Computed properties of CaRuCoO6 (P-31m)

CaRuCoO6 was built from SrRuCoO6 (P312) by rearranging the Co and Ru atoms into a pattern of space group P-31m, then replacing Sr by Ca.

Method
Structure relaxed by PBEsol in the program GPAW. Also run on that structure: r2SCAN (VASP). Relaxed separately: the machine-learned potential PET-OMat-S.

Computing times, on virtual CPUs of a shared Intel Xeon server
Method | k-points | One run
PBEsol (GPAW) | 7×7×3 | 44 min on 8 CPUs
r2SCAN (VASP) | 7×7×3 | not given
HSE06 (VASP) | 4×4×2 | not given
PET-OMat-S | n/a | under 1 s on 1 CPU
One run is the wall time to compute the 18-atom cell from scratch, at fixed geometry with those k-points, plus any analysis of its bands, orbitals and charges, which differs between methods.

The spins were started parallel, and another order may lie lower.

Structure
The crystal is trigonal (P-31m). Its primitive cell in extended XYZ format, in Å:
18
Lattice="5.019 0 0 -2.5095 4.3466 0 0 0 9.7329" pbc="T T T"
O -0.943 1.684 3.434
O -0.908 1.623 8.347
O 1.566 2.687 3.434
O 1.602 2.749 8.347
O 1.952 0.013 3.434
O 1.881 0.013 8.347
O 3.11 0.013 1.432
O 3.181 0.013 6.252
O 0.987 1.684 1.432
O 0.952 1.623 6.252
O -1.522 2.687 1.432
O -1.558 2.749 6.252
Co 0.022 2.91 2.433
Co 2.531 1.461 2.433
Ru 0.022 2.91 7.3
Ru 2.531 1.461 7.3
Ca 0.022 0.013 0.181
Ca 0.022 0.013 4.685

Properties
Property | Method and value
Formation energy (eV/atom) | PBEsol gives −1.398
Spin moment per atom (μB) | PBEsol gives 0.20, r2SCAN gives 0.52
Volume per atom (Å³) | PBEsol gives 11.80, PET-OMat-S gives 12.33
Bulk modulus (GPa) | PET-OMat-S gives 86

It has no band gap in PBEsol, and the states at the Fermi level are mainly Ru d, Co d and O p. PBEsol+DMFT in the program w2dynamics has no result, as it moved more charge than its fixed density allows.

Stability
At 0 K, PET-OMat-S finds no imaginary vibration in a supercell of 72 atoms.